Trigonal Co5Ni2Ge4 from first principles

The starting structure is that of Co7Ge4 (P-6m2), with 2/7 of the Co replaced by Ni in one ordered arrangement.

Method
We optimised the atoms and lattice with plane-wave r2SCAN in VASP, keeping the symmetry. For comparison we relaxed it with PBEsol (VASP) and the machine-learned potential MACE-MPA-0.

Computing times, on virtual CPUs of a shared Intel Xeon server
Method | k-points | One run
r2SCAN (VASP) | 10×10×4 | not given
r2SCAN (GPAW) | 10×10×4 | 16 min on 8 CPUs
PBEsol (VASP) | 10×10×4 | not given
mBEEF (VASP) | 10×10×4 | not given
MACE-MPA-0 | n/a | under 1 s on 1 CPU
One run is the wall time to compute the 11-atom cell from scratch, at fixed geometry with those k-points, plus any analysis of its bands, orbitals and charges, which differs between methods.

r2SCAN tends to overstate a metal's moments. The spins were started parallel, and another order may lie lower.

Structure
data_Co5Ni2Ge4
_symmetry_space_group_name_H-M 'P3m1'
_symmetry_Int_Tables_number 156
_cell_length_a 3.955
_cell_length_b 3.955
_cell_length_c 9.905
_cell_angle_alpha 90
_cell_angle_beta 90
_cell_angle_gamma 120
loop_
_atom_site_label
_atom_site_fract_x
_atom_site_fract_y
_atom_site_fract_z
Co1 0 0 0.8807
Co2 0 0 0.1161
Co3 0 0 0.6276
Co4 0.6667 0.3333 0.4805
Co5 0.3333 0.6667 0.7759
Ni1 0 0 0.3721
Ni2 0.3333 0.6667 0.2557
Ge1 0.6667 0.3333 0.7325
Ge2 0.6667 0.3333 0.2348
Ge3 0.3333 0.6667 0.0107
Ge4 0.3333 0.6667 0.5135

Stability
At 0 K, MACE-MPA-0 finds a vibration that is very soft or unstable.

Properties
Property | r2SCAN | PBEsol | MACE-MPA-0
Formation energy (eV/atom) | −0.071 | −0.213 | −0.152
Spin moment per atom (μB) | 0.56 | 0.22 | n/a
Volume per atom (Å³) | 12.20 | 11.84 | 12.36
Bulk modulus (GPa) | n/a | n/a | 163

It has no band gap in r2SCAN, and the states at the Fermi level are mainly Co d.